Relaxed structures: Ti2NbVO8

In Ti2NbVO8, one Ti atom in 6 (site 2 of 2) was replaced by Co, Zr or Pb. All runs used one cell of 36 atoms, in which the atoms and the lattice relaxed.

Ti2NbVO8 (P1), spin-polarized, relaxed in LDA:
36
Lattice="-1.9139 -3.7633 6.1683 4.187 1.882 6.1376 -6.1011 5.6454 0.0313" pbc="T T T"
Nb -1.774 1.882 1.747
Ti -4.25 3.765 1.849
O -2.227 3.763 1.904
O -3.873 1.882 2.17
O 0.038 1.879 2.262
O -6.063 3.761 2.293
O -1.903 1.882 3.935
O 2.014 1.883 4.022
O -4.087 3.765 4.053
O 0.313 0 4.291
O -5.788 1.882 4.322
V -3.829 1.883 4.278
V -3.829 5.646 4.278
Ti -0.14 1.882 4.416
Ti -6.241 3.764 4.447
O -3.631 -1.881 6.093
O -3.631 1.883 6.094
O -3.631 5.646 6.094
O -0.236 -1.881 6.244
O -0.236 1.882 6.244
O -0.236 5.646 6.244
Nb 2.413 0 7.885
Nb -3.688 1.882 7.916
Ti -0.063 -1.88 7.986
Ti -0.063 1.883 7.986
O 1.96 1.882 8.042
O -4.141 3.764 8.073
O 0.314 0.001 8.307
O -5.787 1.882 8.338
O -1.876 1.879 8.43
O 2.284 0.001 10.073
O -3.817 1.883 10.104
O 0.1 1.883 10.19
V 0.358 0.001 10.415
O -1.601 0.001 10.46
Ti -2.054 1.882 10.585

Co substituting for Ti (site 2 of 2) in Ti2NbVO8 (P1), 1 in 6, spin-polarized, relaxed in LDA:
36
Lattice="-1.9181 -3.7633 6.1213 4.1986 1.8815 6.0913 -6.1143 5.6421 0.029" pbc="T T T"
Ti -4.274 3.768 1.705
Nb -1.784 1.885 1.769
O -2.243 3.773 1.834
O -3.868 1.884 2.17
O 0.026 1.899 2.237
O -6.09 3.739 2.251
O -1.903 1.923 3.875
O 1.958 1.847 3.999
O -3.948 0.008 4.068
O -4.151 3.789 4.062
O 0.316 0.001 4.23
O -5.704 1.899 4.268
V -3.883 1.857 4.282
V -3.759 5.621 4.279
Ti -0.119 1.867 4.393
Ti -6.222 3.776 4.4
O -3.606 -1.88 6.043
O -3.583 1.891 6.062
O -3.66 5.629 6.056
O -0.245 5.631 6.131
O -0.238 -1.87 6.195
O -0.246 1.885 6.216
Ti -0.073 -1.901 7.936
Nb 2.418 -0.005 7.88
Nb -3.672 1.878 7.9
O 1.961 1.879 7.948
Ti -0.069 1.886 7.964
O -4.172 3.749 8
O -5.811 1.88 8.236
O 0.316 -0.005 8.278
O -1.872 1.88 8.426
O 2.293 -0.034 9.971
O -3.983 1.872 10.061
O -1.513 -0.023 10.357
V 0.303 0.042 10.364
Co -2.108 1.882 10.414

Zr substituting for Ti (site 2 of 2) in Ti2NbVO8 (P1), 1 in 6, spin-polarized, relaxed in LDA:
36
Lattice="-1.942 -3.7699 6.2164 4.2311 1.8831 6.1788 -6.1761 5.6563 0.0365" pbc="T T T"
Nb -1.798 1.885 1.767
O -2.298 3.764 1.882
Ti -4.333 3.77 1.954
O -3.914 1.877 2.212
O 0.024 1.873 2.272
O -6.169 3.785 2.363
O -1.901 1.884 3.954
O 2.023 1.871 4.02
O -4.145 3.793 4.083
O 0.351 -0.002 4.341
V -3.804 1.907 4.311
V -3.851 5.667 4.328
Ti -0.123 1.856 4.445
O -5.79 1.977 4.403
O 0.382 3.682 4.354
Ti -6.315 3.801 4.498
O -3.666 1.874 6.129
O -3.651 -1.891 6.157
O -3.647 5.672 6.151
O -0.29 -1.847 6.299
O -0.249 1.858 6.286
O -0.374 5.63 6.418
Nb 2.436 0.001 7.945
Ti -0.098 -1.88 8.036
Nb -3.768 1.885 7.954
Ti -0.085 1.878 8.027
O 1.943 1.883 8.06
O -4.238 3.777 8.064
O 0.323 -0.002 8.382
O -5.883 1.894 8.392
O -1.932 1.886 8.435
O 2.316 -0.009 10.14
O -3.949 1.897 10.079
O 0.079 1.874 10.214
V 0.427 -0.034 10.507
Zr -2.054 1.886 10.693

Pb substituting for Ti (site 2 of 2) in Ti2NbVO8 (P1), 1 in 6, spin-polarized, relaxed in LDA:
36
Lattice="-1.949 -3.8326 6.3391 4.2575 1.8031 6.2381 -6.2189 5.6481 -0.0296" pbc="T T T"
Nb -1.806 1.839 1.74
Ti -4.391 3.712 1.936
O 0.011 1.798 2.265
O -3.866 1.794 2.355
O -6.25 3.962 2.447
O -1.863 1.939 3.936
O -4.185 3.906 4.035
O -3.919 -0.049 4.255
V -3.75 1.744 4.363
O 0.435 0.017 4.489
Ti -0.089 1.87 4.464
O -5.598 2.114 4.478
Ti -6.272 3.797 4.511
V -3.889 5.661 4.517
O -3.64 -2.026 6.25
O -3.567 1.811 6.159
O -3.542 5.644 6.199
O -0.369 -1.748 6.365
O -0.227 1.812 6.351
O -0.728 4.85 6.752
O -5.98 1.768 7.981
Nb -3.791 1.776 7.983
O -4.288 3.697 8.014
Ti -0.124 -2.025 8.069
O -4.299 -0.121 8.051
Ti -0.144 1.774 8.077
O 1.936 1.759 8.118
Nb 2.452 -0.092 8.196
O 0.318 -0.089 8.535
O -1.965 1.783 8.479
O -4.299 1.81 9.982
O 2.361 -0.225 10.226
O 0.077 -2.079 10.288
V 0.442 -0.086 10.636
O -1.438 -0.256 10.707
Pb -2.297 1.826 11.087
